Relaxed structures: C11H24Cl6Ga2Te2

Hydrostatic pressure was applied to C11H24Cl6Ga2Te2. The atoms and the lattice relaxed at each pressure.

C11H24Cl6Ga2Te2 (P-1), relaxed in r2SCAN+D4 (our DFT code):
{"group": "P-1", "cell": {"a": 6.514, "b": 12.782, "c": 14.285, "alpha": 84.03, "beta": 87.29, "gamma": 85.53}, "sites": [["C", "2i", 0.0358, 0.5124, 0.6158], ["C", "2i", 0.0585, 0.9031, 0.1867], ["C", "2i", 0.1095, 0.5182, 0.7143], ["C", "2i", 0.1289, 0.4105, 0.7703], ["C", "2i", 0.1345, 0.2497, 0.3096], ["C", "2i", 0.2243, 0.0582, 0.3392], ["C", "2i", 0.2578, 0.1562, 0.2718], ["C", "2i", 0.29, 0.8803, 0.18], ["C", "2i", 0.3083, 0.5726, 0.7133], ["C", "2i", 0.3532, 0.7634, 0.1796], ["C", "2i", 0.3868, 0.9439, 0.0959], ["Cl", "2i", 0.0502, 0.2153, 0.5698], ["Cl", "2i", 0.1968, 0.241, 0.9951], ["Cl", "2i", 0.2359, 0.8147, 0.8521], ["Cl", "2i", 0.2493, 0.5687, 0.9962], ["Cl", "2i", 0.3244, 0.8758, 0.5695], ["Cl", "2i", 0.4467, 0.6443, 0.4479], ["Ga", "2i", 0.0523, 0.689, 0.919], ["Ga", "2i", 0.2787, 0.7983, 0.443], ["H", "2i", 0.0041, 0.1224, 0.8762], ["H", "2i", 0.0122, 0.14, 0.7519], ["H", "2i", 0.0136, 0.987, 0.1872], ["H", "2i", 0.0153, 0.628, 0.2242], ["H", "2i", 0.0224, 0.5893, 0.5749], ["H", "2i", 0.0277, 0.7645, 0.6784], ["H", "2i", 0.069, 0.0325, 0.338], ["H", "2i", 0.1108, 0.5237, 0.3835], ["H", "2i", 0.1506, 0.4627, 0.5791], ["H", "2i", 0.1816, 0.4143, 0.8411], ["H", "2i", 0.1967, 0.2694, 0.3745], ["H", "2i", 0.2092, 0.1445, 0.2017], ["H", "2i", 0.2425, 0.361, 0.7327], ["H", "2i", 0.258, 0.0691, 0.4114], ["H", "2i", 0.2918, 0.7167, 0.2414], ["H", "2i", 0.2937, 0.7358, 0.1169], ["H", "2i", 0.2974, 0.6524, 0.6775], ["H", "2i", 0.329, 0.9179, 0.032], ["H", "2i", 0.3456, 0.0283, 0.0951], ["H", "2i", 0.361, 0.575, 0.7843], ["H", "2i", 0.4207, 0.1709, 0.2651], ["H", "2i", 0.4259, 0.5266, 0.6744], ["H", "2i", 0.4458, 0.0693, 0.9077], ["H", "2i", 0.4798, 0.2521, 0.8246], ["Te", "2i", 0.1434, 0.3903, 0.2123], ["Te", "2i", 0.4354, 0.9273, 0.3065]]}

C11H24Cl6Ga2Te2 (P-1), at 1 GPa, relaxed in HSE06+D3 (VASP):
{"group": "P-1", "cell": {"a": 6.32, "b": 12.193, "c": 14.23, "alpha": 84.88, "beta": 86.67, "gamma": 88.95}, "sites": [["C", "2i", 0.0324, 0.8961, 0.1906], ["C", "2i", 0.0601, 0.5018, 0.6139], ["C", "2i", 0.139, 0.5172, 0.7103], ["C", "2i", 0.1498, 0.2661, 0.3094], ["C", "2i", 0.1875, 0.4084, 0.7654], ["C", "2i", 0.2269, 0.068, 0.3338], ["C", "2i", 0.2693, 0.8771, 0.1801], ["C", "2i", 0.2746, 0.1717, 0.2697], ["C", "2i", 0.3277, 0.5926, 0.7044], ["C", "2i", 0.3287, 0.756, 0.18], ["C", "2i", 0.3657, 0.943, 0.0932], ["Cl", "2i", 0.0797, 0.2127, 0.5666], ["Cl", "2i", 0.2157, 0.2515, 0.9956], ["Cl", "2i", 0.2237, 0.832, 0.8521], ["Cl", "2i", 0.2645, 0.5744, 0.9885], ["Cl", "2i", 0.3095, 0.8895, 0.5671], ["Cl", "2i", 0.4234, 0.6463, 0.4457], ["Ga", "2i", 0.049, 0.6894, 0.9177], ["Ga", "2i", 0.2599, 0.8046, 0.4416], ["H", "2i", 0.0095, 0.0168, 0.8098], ["H", "2i", 0.0144, 0.7563, 0.6728], ["H", "2i", 0.0241, 0.5798, 0.5741], ["H", "2i", 0.0373, 0.1344, 0.8705], ["H", "2i", 0.0399, 0.1477, 0.7458], ["H", "2i", 0.0524, 0.3535, 0.7732], ["H", "2i", 0.0644, 0.041, 0.3305], ["H", "2i", 0.0794, 0.5499, 0.3817], ["H", "2i", 0.185, 0.461, 0.573], ["H", "2i", 0.2192, 0.2918, 0.3722], ["H", "2i", 0.2313, 0.1601, 0.1981], ["H", "2i", 0.2412, 0.4192, 0.8353], ["H", "2i", 0.2564, 0.0781, 0.4073], ["H", "2i", 0.2582, 0.7227, 0.1205], ["H", "2i", 0.272, 0.7077, 0.2446], ["H", "2i", 0.2978, 0.6736, 0.6683], ["H", "2i", 0.2996, 0.9138, 0.0306], ["H", "2i", 0.3141, 0.3676, 0.7254], ["H", "2i", 0.3288, 0.0307, 0.0928], ["H", "2i", 0.383, 0.6027, 0.7742], ["H", "2i", 0.4434, 0.1891, 0.2654], ["H", "2i", 0.4561, 0.5543, 0.6633], ["H", "2i", 0.4627, 0.0679, 0.914], ["H", "2i", 0.4994, 0.7433, 0.1703], ["Te", "2i", 0.1328, 0.4103, 0.2127], ["Te", "2i", 0.4295, 0.9332, 0.3005]]}

C11H24Cl6Ga2Te2 (P-1), at 1 GPa, relaxed in rVV10 (our DFT code):
{"group": "P-1", "cell": {"a": 6.282, "b": 12.086, "c": 14.194, "alpha": 84.97, "beta": 85.84, "gamma": 89.61}, "sites": [["C", "2i", 0.0252, 0.8954, 0.1933], ["C", "2i", 0.0647, 0.4963, 0.6118], ["C", "2i", 0.1447, 0.5118, 0.7086], ["C", "2i", 0.1571, 0.2727, 0.3107], ["C", "2i", 0.1991, 0.4022, 0.7631], ["C", "2i", 0.2299, 0.0714, 0.3347], ["C", "2i", 0.2636, 0.8749, 0.178], ["C", "2i", 0.28, 0.1766, 0.2696], ["C", "2i", 0.3203, 0.7519, 0.1783], ["C", "2i", 0.3302, 0.5929, 0.703], ["C", "2i", 0.3597, 0.9416, 0.089], ["Cl", "2i", 0.0899, 0.2123, 0.563], ["Cl", "2i", 0.2206, 0.8344, 0.8502], ["Cl", "2i", 0.2236, 0.2519, 0.9913], ["Cl", "2i", 0.271, 0.5709, 0.9865], ["Cl", "2i", 0.3057, 0.8911, 0.5716], ["Cl", "2i", 0.4235, 0.6421, 0.4481], ["Ga", "2i", 0.0434, 0.686, 0.9177], ["Ga", "2i", 0.2601, 0.8052, 0.4423], ["H", "2i", 0.0102, 0.7491, 0.6698], ["H", "2i", 0.0129, 0.0161, 0.8056], ["H", "2i", 0.0268, 0.5755, 0.5728], ["H", "2i", 0.0462, 0.1497, 0.7418], ["H", "2i", 0.0507, 0.1341, 0.8676], ["H", "2i", 0.0659, 0.3434, 0.7705], ["H", "2i", 0.0662, 0.0422, 0.3314], ["H", "2i", 0.0759, 0.5578, 0.383], ["H", "2i", 0.1916, 0.4565, 0.5692], ["H", "2i", 0.2299, 0.2996, 0.3727], ["H", "2i", 0.2351, 0.1648, 0.1978], ["H", "2i", 0.2462, 0.7172, 0.1194], ["H", "2i", 0.2495, 0.4141, 0.834], ["H", "2i", 0.2593, 0.081, 0.4087], ["H", "2i", 0.2633, 0.7039, 0.2446], ["H", "2i", 0.2902, 0.9111, 0.0269], ["H", "2i", 0.2957, 0.6749, 0.6681], ["H", "2i", 0.3236, 0.0306, 0.0888], ["H", "2i", 0.332, 0.3644, 0.7224], ["H", "2i", 0.3843, 0.6028, 0.7736], ["H", "2i", 0.4514, 0.1943, 0.2639], ["H", "2i", 0.4625, 0.5575, 0.6598], ["H", "2i", 0.4667, 0.069, 0.9206], ["H", "2i", 0.4927, 0.7387, 0.1667], ["Te", "2i", 0.1433, 0.4202, 0.2105], ["Te", "2i", 0.4397, 0.9346, 0.298]]}

C11H24Cl6Ga2Te2 (P-1), at 1 GPa, relaxed in r2SCAN+D3(BJ) (our DFT code):
{"group": "P-1", "cell": {"a": 6.281, "b": 12.067, "c": 14.181, "alpha": 84.71, "beta": 86.27, "gamma": 89.45}, "sites": [["C", "2i", 0.0312, 0.8957, 0.1916], ["C", "2i", 0.0631, 0.4995, 0.612], ["C", "2i", 0.142, 0.5149, 0.7087], ["C", "2i", 0.1534, 0.2693, 0.3106], ["C", "2i", 0.1949, 0.4053, 0.7634], ["C", "2i", 0.2287, 0.069, 0.3342], ["C", "2i", 0.2688, 0.876, 0.1789], ["C", "2i", 0.2776, 0.1744, 0.2698], ["C", "2i", 0.3263, 0.7536, 0.1789], ["C", "2i", 0.3287, 0.594, 0.7029], ["C", "2i", 0.3655, 0.9425, 0.0907], ["Cl", "2i", 0.0816, 0.2128, 0.5651], ["Cl", "2i", 0.218, 0.2539, 0.9946], ["Cl", "2i", 0.2194, 0.8312, 0.8489], ["Cl", "2i", 0.2663, 0.5716, 0.9856], ["Cl", "2i", 0.3112, 0.8896, 0.5674], ["Cl", "2i", 0.4241, 0.644, 0.4474], ["Ga", "2i", 0.0447, 0.6858, 0.9162], ["Ga", "2i", 0.2621, 0.8044, 0.4413], ["H", "2i", 0.0082, 0.0163, 0.8084], ["H", "2i", 0.0124, 0.7534, 0.671], ["H", "2i", 0.0265, 0.5784, 0.5726], ["H", "2i", 0.0405, 0.149, 0.7442], ["H", "2i", 0.0413, 0.1344, 0.8693], ["H", "2i", 0.0609, 0.348, 0.7717], ["H", "2i", 0.0659, 0.0403, 0.3307], ["H", "2i", 0.0767, 0.5539, 0.3832], ["H", "2i", 0.1896, 0.4594, 0.5708], ["H", "2i", 0.2244, 0.2948, 0.3732], ["H", "2i", 0.2337, 0.1633, 0.1981], ["H", "2i", 0.2483, 0.4169, 0.8334], ["H", "2i", 0.2529, 0.7202, 0.1197], ["H", "2i", 0.2577, 0.0786, 0.4079], ["H", "2i", 0.2697, 0.705, 0.2443], ["H", "2i", 0.2966, 0.6754, 0.6667], ["H", "2i", 0.297, 0.9124, 0.0288], ["H", "2i", 0.3242, 0.3666, 0.7226], ["H", "2i", 0.3296, 0.0312, 0.0902], ["H", "2i", 0.3823, 0.6045, 0.773], ["H", "2i", 0.4475, 0.1925, 0.2651], ["H", "2i", 0.4591, 0.557, 0.6611], ["H", "2i", 0.4622, 0.0685, 0.9176], ["H", "2i", 0.4976, 0.7409, 0.1679], ["Te", "2i", 0.1387, 0.4161, 0.2126], ["Te", "2i", 0.436, 0.9338, 0.299]]}

C11H24Cl6Ga2Te2 (P-1), at 1 GPa, relaxed in r2SCAN+D4 (our DFT code):
{"group": "P-1", "cell": {"a": 6.3, "b": 12.112, "c": 14.202, "alpha": 84.6, "beta": 86.27, "gamma": 89.35}, "sites": [["C", "2i", 0.0349, 0.8955, 0.191], ["C", "2i", 0.0605, 0.5005, 0.6126], ["C", "2i", 0.1392, 0.5153, 0.7092], ["C", "2i", 0.1523, 0.2679, 0.3106], ["C", "2i", 0.1893, 0.4058, 0.7642], ["C", "2i", 0.228, 0.0681, 0.3345], ["C", "2i", 0.2722, 0.8762, 0.1791], ["C", "2i", 0.2764, 0.1732, 0.2701], ["C", "2i", 0.3269, 0.593, 0.7033], ["C", "2i", 0.3309, 0.7544, 0.1794], ["C", "2i", 0.3695, 0.9427, 0.0913], ["Cl", "2i", 0.0779, 0.2139, 0.5654], ["Cl", "2i", 0.2163, 0.2529, 0.9949], ["Cl", "2i", 0.2203, 0.831, 0.8489], ["Cl", "2i", 0.2643, 0.5718, 0.9862], ["Cl", "2i", 0.3129, 0.8887, 0.5672], ["Cl", "2i", 0.4265, 0.6441, 0.4473], ["Ga", "2i", 0.0452, 0.6865, 0.9162], ["Ga", "2i", 0.2643, 0.8038, 0.4413], ["H", "2i", 0.0056, 0.0169, 0.8092], ["H", "2i", 0.0131, 0.7545, 0.6711], ["H", "2i", 0.0252, 0.5793, 0.573], ["H", "2i", 0.0358, 0.1348, 0.87], ["H", "2i", 0.0371, 0.1493, 0.745], ["H", "2i", 0.054, 0.3499, 0.7729], ["H", "2i", 0.066, 0.0393, 0.3307], ["H", "2i", 0.0797, 0.5521, 0.3826], ["H", "2i", 0.1861, 0.4599, 0.5715], ["H", "2i", 0.2229, 0.2933, 0.3731], ["H", "2i", 0.2333, 0.1622, 0.1984], ["H", "2i", 0.2436, 0.4171, 0.8339], ["H", "2i", 0.256, 0.0776, 0.4082], ["H", "2i", 0.2598, 0.7209, 0.12], ["H", "2i", 0.2737, 0.7058, 0.2446], ["H", "2i", 0.2963, 0.6741, 0.6668], ["H", "2i", 0.3028, 0.9126, 0.0293], ["H", "2i", 0.3166, 0.366, 0.7234], ["H", "2i", 0.333, 0.031, 0.0905], ["H", "2i", 0.3805, 0.6034, 0.7733], ["H", "2i", 0.4457, 0.1912, 0.2656], ["H", "2i", 0.4564, 0.5552, 0.662], ["H", "2i", 0.4585, 0.068, 0.9164], ["H", "2i", 0.4979, 0.2577, 0.8308], ["Te", "2i", 0.1389, 0.4142, 0.2124], ["Te", "2i", 0.4363, 0.9338, 0.2996]]}
